Relaxed structures: CrNi3

In CrNi3, one Ni atom in 27 (next to 12 Ni) was replaced by Co or Pt. All runs used one cell of 36 atoms, in which the atoms and the lattice relaxed.

CrNi3 (P4/mmm), relaxed in PBEsol:
{"group": "P4/mmm", "cell": {"a": 2.43, "c": 7.099}, "sites": [["Cr", "1a", 0, 0, 0], ["Ni", "1b", 0, 0, 0.5], ["Ni", "2h", 0.5, 0.5, 0.2493]]}

CrNi3 (P4/mmm), relaxed in HSE06:
{"group": "P4/mmm", "cell": {"a": 2.407, "c": 7.261}, "sites": [["Cr", "1a", 0, 0, 0], ["Ni", "1b", 0, 0, 0.5], ["Ni", "2h", 0.5, 0.5, 0.2489]]}

CrNi3 (P4/mmm), relaxed in HISS:
{"group": "P4/mmm", "cell": {"a": 2.385, "c": 7.292}, "sites": [["Cr", "1a", 0, 0, 0], ["Ni", "1b", 0, 0, 0.5], ["Ni", "2h", 0.5, 0.5, 0.25]]}

Co substituting for Ni (next to 12 Ni) in CrNi3 (P4/mmm), 1 in 27, spin-polarized, relaxed in PBEsol:
{"group": "P4/mmm", "cell": {"a": 7.288, "c": 7.108}, "sites": [["Co", "1b", 0, 0, 0.5], ["Cr", "1a", 0, 0, 0], ["Cr", "4j", 0.3339, 0.3339, 0], ["Cr", "4l", 0, 0.3337, 0], ["Ni", "2h", 0.5, 0.5, 0.2491], ["Ni", "4k", 0.3336, 0.3336, 0.5], ["Ni", "4m", 0, 0.3325, 0.5], ["Ni", "8r", 0.1661, 0.1661, 0.2498], ["Ni", "8t", 0.1667, 0.5, 0.2496]]}

Pt substituting for Ni (next to 12 Ni) in CrNi3 (P4/mmm), 1 in 27, relaxed in PBEsol:
{"group": "P4/mmm", "cell": {"a": 7.321, "c": 7.14}, "sites": [["Cr", "1a", 0, 0, 0], ["Cr", "4j", 0.3348, 0.3348, 0], ["Cr", "4l", 0, 0.3346, 0], ["Ni", "2h", 0.5, 0.5, 0.2506], ["Ni", "4k", 0.3337, 0.3337, 0.5], ["Ni", "4m", 0, 0.3388, 0.5], ["Ni", "8r", 0.1688, 0.1688, 0.2443], ["Ni", "8t", 0.1672, 0.5, 0.2483], ["Pt", "1b", 0, 0, 0.5]]}

Pt substituting for Ni (next to 12 Ni) in CrNi3 (P4/mmm), 1 in 27, relaxed in r2SCAN:
{"group": "P4/mmm", "cell": {"a": 7.32, "c": 7.201}, "sites": [["Cr", "1a", 0, 0, 0], ["Cr", "4j", 0.3347, 0.3347, 0], ["Cr", "4l", 0, 0.3346, 0], ["Ni", "2h", 0.5, 0.5, 0.2512], ["Ni", "4k", 0.3338, 0.3338, 0.5], ["Ni", "4m", 0, 0.3392, 0.5], ["Ni", "8r", 0.1688, 0.1688, 0.2447], ["Ni", "8t", 0.1671, 0.5, 0.2489], ["Pt", "1b", 0, 0, 0.5]]}

Pt substituting for Ni (next to 12 Ni) in CrNi3 (P4/mmm), 1 in 27, relaxed in HSE06:
{"group": "P4/mmm", "cell": {"a": 7.259, "c": 7.289}, "sites": [["Cr", "1a", 0, 0, 0], ["Cr", "4j", 0.3343, 0.3343, 0], ["Cr", "4l", 0, 0.3344, 0], ["Ni", "2h", 0.5, 0.5, 0.2494], ["Ni", "4k", 0.3341, 0.3341, 0.5], ["Ni", "4m", 0, 0.3397, 0.5], ["Ni", "8r", 0.1682, 0.1682, 0.2443], ["Ni", "8t", 0.1669, 0.5, 0.2475], ["Pt", "1b", 0, 0, 0.5]]}

Pt substituting for Ni (next to 12 Ni) in CrNi3 (P4/mmm), 1 in 27, relaxed in HISS:
{"group": "P4/mmm", "cell": {"a": 7.192, "c": 7.324}, "sites": [["Cr", "1a", 0, 0, 0], ["Cr", "4j", 0.3338, 0.3338, 0], ["Cr", "4l", 0, 0.335, 0], ["Ni", "2h", 0.5, 0.5, 0.2501], ["Ni", "4k", 0.3342, 0.3342, 0.5], ["Ni", "4m", 0, 0.34, 0.5], ["Ni", "8r", 0.168, 0.168, 0.2454], ["Ni", "8t", 0.1668, 0.5, 0.2486], ["Pt", "1b", 0, 0, 0.5]]}
